Relaxed structures: TaNiPt

Biaxial strain was applied to TaNiPt in the (001) plane. Positive strain is tensile. Indices refer to the conventional cell of the ordered crystal (C2/m). The atoms and the rest of the lattice relaxed, so that the only stress is the imposed one.

TaNiPt (C2/m), relaxed in r2SCAN (VASP):
{"group": "C2/m", "cell": {"a": 4.695, "b": 8.242, "c": 9.155, "beta": 90.26}, "sites": [["Ni", "8j", 0.223, 0.1612, 0.8838], ["Pt", "8j", 0.2174, 0.1657, 0.3631], ["Ta", "4i", 0.2282, 0.5, 0.3681], ["Ta", "4i", 0.2427, 0.5, 0.8846]]}

TaNiPt (C2/m), relaxed in PBEsol (VASP):
{"group": "C2/m", "cell": {"a": 4.68, "b": 8.193, "c": 9.08, "beta": 90.38}, "sites": [["Ni", "8j", 0.2162, 0.1629, 0.8827], ["Pt", "8j", 0.21, 0.1659, 0.3643], ["Ta", "4i", 0.2218, 0.5, 0.3679], ["Ta", "4i", 0.2399, 0.5, 0.8848]]}

TaNiPt (C2/m), +1% biaxial strain in the (001) plane, relaxed in r2SCAN (VASP):
{"group": "C2/m", "cell": {"a": 4.742, "b": 8.324, "c": 9.079, "beta": 90.17}, "sites": [["Ni", "8j", 0.2164, 0.161, 0.3834], ["Pt", "8j", 0.2142, 0.1655, 0.8635], ["Ta", "4i", 0.2276, 0.5, 0.8678], ["Ta", "4i", 0.2421, 0.5, 0.3849]]}

TaNiPt (C2/m), +1% biaxial strain in the (001) plane, relaxed in PBEsol (VASP):
{"group": "C2/m", "cell": {"a": 4.727, "b": 8.275, "c": 8.996, "beta": 90.2}, "sites": [["Ni", "8j", 0.2086, 0.1632, 0.8824], ["Pt", "8j", 0.2065, 0.1657, 0.3648], ["Ta", "4i", 0.2206, 0.5, 0.3674], ["Ta", "4i", 0.2393, 0.5, 0.8852]]}

TaNiPt (C2/m), +2% biaxial strain in the (001) plane, relaxed in r2SCAN (VASP):
{"group": "C2/m", "cell": {"a": 4.789, "b": 8.407, "c": 8.998, "beta": 90.1}, "sites": [["Ni", "8j", 0.2096, 0.161, 0.3832], ["Pt", "8j", 0.211, 0.1653, 0.8639], ["Ta", "4i", 0.2272, 0.5, 0.8674], ["Ta", "4i", 0.2419, 0.5, 0.3853]]}

TaNiPt (C2/m), +2% biaxial strain in the (001) plane, relaxed in PBEsol (VASP):
{"group": "C2/m", "cell": {"a": 4.774, "b": 8.357, "c": 8.908, "beta": 90.08}, "sites": [["Ni", "8j", 0.2019, 0.1639, 0.3821], ["Pt", "8j", 0.2025, 0.1655, 0.8652], ["Ta", "4i", 0.2193, 0.5, 0.8668], ["Ta", "4i", 0.2393, 0.5, 0.3858]]}

TaNiPt (C2/m), +3% biaxial strain in the (001) plane, relaxed in r2SCAN (VASP):
{"group": "C2/m", "cell": {"a": 4.836, "b": 8.489, "c": 8.916, "beta": 90.01}, "sites": [["Ni", "8j", 0.2028, 0.1612, 0.6171], ["Pt", "8j", 0.2074, 0.1651, 0.1357], ["Ta", "4i", 0.227, 0.5, 0.1331], ["Ta", "4i", 0.242, 0.5, 0.6143]]}

TaNiPt (C2/m), +3% biaxial strain in the (001) plane, relaxed in PBEsol (VASP):
{"group": "C2/m", "cell": {"a": 4.82, "b": 8.439, "c": 8.819, "beta": 90.01}, "sites": [["Ni", "8j", 0.1949, 0.165, 0.3819], ["Pt", "8j", 0.1987, 0.1654, 0.8655], ["Ta", "4i", 0.218, 0.5, 0.8663], ["Ta", "4i", 0.2392, 0.5, 0.3864]]}

TaNiPt (C2/m), +3% biaxial strain in the (001) plane, other dimensions held, relaxed in r2SCAN (VASP):
{"group": "C2/m", "cell": {"a": 4.836, "b": 8.489, "c": 9.156, "beta": 90.3}, "sites": [["Ni", "8j", 0.215, 0.158, 0.3833], ["Pt", "8j", 0.217, 0.1648, 0.863], ["Ta", "4i", 0.2328, 0.5, 0.8684], ["Ta", "4i", 0.2443, 0.5, 0.3843]]}

TaNiPt (C2/m), +3% biaxial strain in the (001) plane, other dimensions held, relaxed in PBEsol (VASP):
{"group": "C2/m", "cell": {"a": 4.82, "b": 8.439, "c": 9.08, "beta": 90.39}, "sites": [["Ni", "8j", 0.2078, 0.1602, 0.8823], ["Pt", "8j", 0.2097, 0.1651, 0.3642], ["Ta", "4i", 0.2268, 0.5, 0.3682], ["Ta", "4i", 0.242, 0.5, 0.8845]]}
